Relaxed structures: Ge3Bi2Se6

Hydrostatic pressure was applied to Ge3Bi2Se6. The atoms and the lattice relaxed at each pressure.

Ge3Bi2Se6 (R3m), relaxed in rev-vdW-DF2 (VASP):
{"group": "R3m", "cell": {"a": 4.004, "c": 61.25}, "sites": [["Bi", "3a", 0, 0, 0.7319], ["Bi", "3a", 0, 0, 0.9994], ["Ge", "3a", 0, 0, 0.2702], ["Ge", "3a", 0, 0, 0.4618], ["Ge", "3a", 0, 0, 0.5466], ["Se", "3a", 0, 0, 0.0928], ["Se", "3a", 0, 0, 0.1923], ["Se", "3a", 0, 0, 0.3653], ["Se", "3a", 0, 0, 0.638], ["Se", "3a", 0, 0, 0.816], ["Se", "3a", 0, 0, 0.9155]]}

Ge3Bi2Se6 (R3m), at 0.5 GPa, relaxed in r2SCAN+rVV10 (VASP):
{"group": "R3m", "cell": {"a": 3.959, "c": 61.406}, "sites": [["Bi", "3a", 0, 0, 0.0006], ["Bi", "3a", 0, 0, 0.2683], ["Ge", "3a", 0, 0, 0.453], ["Ge", "3a", 0, 0, 0.5387], ["Ge", "3a", 0, 0, 0.7297], ["Se", "3a", 0, 0, 0.084], ["Se", "3a", 0, 0, 0.1849], ["Se", "3a", 0, 0, 0.3618], ["Se", "3a", 0, 0, 0.6348], ["Se", "3a", 0, 0, 0.8069], ["Se", "3a", 0, 0, 0.9076]]}

Ge3Bi2Se6 (R3m), at 0.5 GPa, relaxed in rev-vdW-DF2 (VASP):
{"group": "R3m", "cell": {"a": 3.99, "c": 60.794}, "sites": [["Bi", "3a", 0, 0, 0.0007], ["Bi", "3a", 0, 0, 0.2678], ["Ge", "3a", 0, 0, 0.4535], ["Ge", "3a", 0, 0, 0.5381], ["Ge", "3a", 0, 0, 0.7299], ["Se", "3a", 0, 0, 0.0849], ["Se", "3a", 0, 0, 0.1837], ["Se", "3a", 0, 0, 0.3625], ["Se", "3a", 0, 0, 0.6347], ["Se", "3a", 0, 0, 0.808], ["Se", "3a", 0, 0, 0.9065]]}

Ge3Bi2Se6 (R3m), at 1 GPa, relaxed in r2SCAN+rVV10 (VASP):
{"group": "R3m", "cell": {"a": 3.946, "c": 60.97}, "sites": [["Bi", "3a", 0, 0, 0.0008], ["Bi", "3a", 0, 0, 0.268], ["Ge", "3a", 0, 0, 0.453], ["Ge", "3a", 0, 0, 0.5386], ["Ge", "3a", 0, 0, 0.7298], ["Se", "3a", 0, 0, 0.0844], ["Se", "3a", 0, 0, 0.1845], ["Se", "3a", 0, 0, 0.3623], ["Se", "3a", 0, 0, 0.6348], ["Se", "3a", 0, 0, 0.8071], ["Se", "3a", 0, 0, 0.907]]}

Ge3Bi2Se6 (R3m), at 1 GPa, relaxed in rev-vdW-DF2 (VASP):
{"group": "R3m", "cell": {"a": 3.977, "c": 60.402}, "sites": [["Bi", "3a", 0, 0, 0.7324], ["Bi", "3a", 0, 0, 0.9991], ["Ge", "3a", 0, 0, 0.27], ["Ge", "3a", 0, 0, 0.4621], ["Ge", "3a", 0, 0, 0.5464], ["Se", "3a", 0, 0, 0.094], ["Se", "3a", 0, 0, 0.1918], ["Se", "3a", 0, 0, 0.3654], ["Se", "3a", 0, 0, 0.637], ["Se", "3a", 0, 0, 0.8167], ["Se", "3a", 0, 0, 0.9147]]}

Ge3Bi2Se6 (R3m), at 1.5 GPa, relaxed in r2SCAN+rVV10 (VASP):
{"group": "R3m", "cell": {"a": 3.933, "c": 60.608}, "sites": [["Bi", "3a", 0, 0, 0.001], ["Bi", "3a", 0, 0, 0.2678], ["Ge", "3a", 0, 0, 0.453], ["Ge", "3a", 0, 0, 0.5384], ["Ge", "3a", 0, 0, 0.7299], ["Se", "3a", 0, 0, 0.0847], ["Se", "3a", 0, 0, 0.1843], ["Se", "3a", 0, 0, 0.3628], ["Se", "3a", 0, 0, 0.6348], ["Se", "3a", 0, 0, 0.8072], ["Se", "3a", 0, 0, 0.9064]]}

Ge3Bi2Se6 (R3m), at 1.5 GPa, relaxed in rev-vdW-DF2 (VASP):
{"group": "R3m", "cell": {"a": 3.963, "c": 60.064}, "sites": [["Bi", "3a", 0, 0, 0.7326], ["Bi", "3a", 0, 0, 0.999], ["Ge", "3a", 0, 0, 0.2698], ["Ge", "3a", 0, 0, 0.4623], ["Ge", "3a", 0, 0, 0.5464], ["Se", "3a", 0, 0, 0.0945], ["Se", "3a", 0, 0, 0.1916], ["Se", "3a", 0, 0, 0.3654], ["Se", "3a", 0, 0, 0.6365], ["Se", "3a", 0, 0, 0.817], ["Se", "3a", 0, 0, 0.9144]]}

Ge3Bi2Se6 (R3m), at 2 GPa, relaxed in r2SCAN+rVV10 (VASP):
{"group": "R3m", "cell": {"a": 3.92, "c": 60.275}, "sites": [["Bi", "3a", 0, 0, 0.7324], ["Bi", "3a", 0, 0, 0.9989], ["Ge", "3a", 0, 0, 0.27], ["Ge", "3a", 0, 0, 0.4617], ["Ge", "3a", 0, 0, 0.547], ["Se", "3a", 0, 0, 0.094], ["Se", "3a", 0, 0, 0.1926], ["Se", "3a", 0, 0, 0.3653], ["Se", "3a", 0, 0, 0.6367], ["Se", "3a", 0, 0, 0.8161], ["Se", "3a", 0, 0, 0.915]]}

Ge3Bi2Se6 (R3m), at 2 GPa, relaxed in rev-vdW-DF2 (VASP):
{"group": "R3m", "cell": {"a": 3.95, "c": 59.773}, "sites": [["Bi", "3a", 0, 0, 0.0012], ["Bi", "3a", 0, 0, 0.2672], ["Ge", "3a", 0, 0, 0.4536], ["Ge", "3a", 0, 0, 0.5376], ["Ge", "3a", 0, 0, 0.7303], ["Se", "3a", 0, 0, 0.0859], ["Se", "3a", 0, 0, 0.1827], ["Se", "3a", 0, 0, 0.3639], ["Se", "3a", 0, 0, 0.6346], ["Se", "3a", 0, 0, 0.8085], ["Se", "3a", 0, 0, 0.905]]}
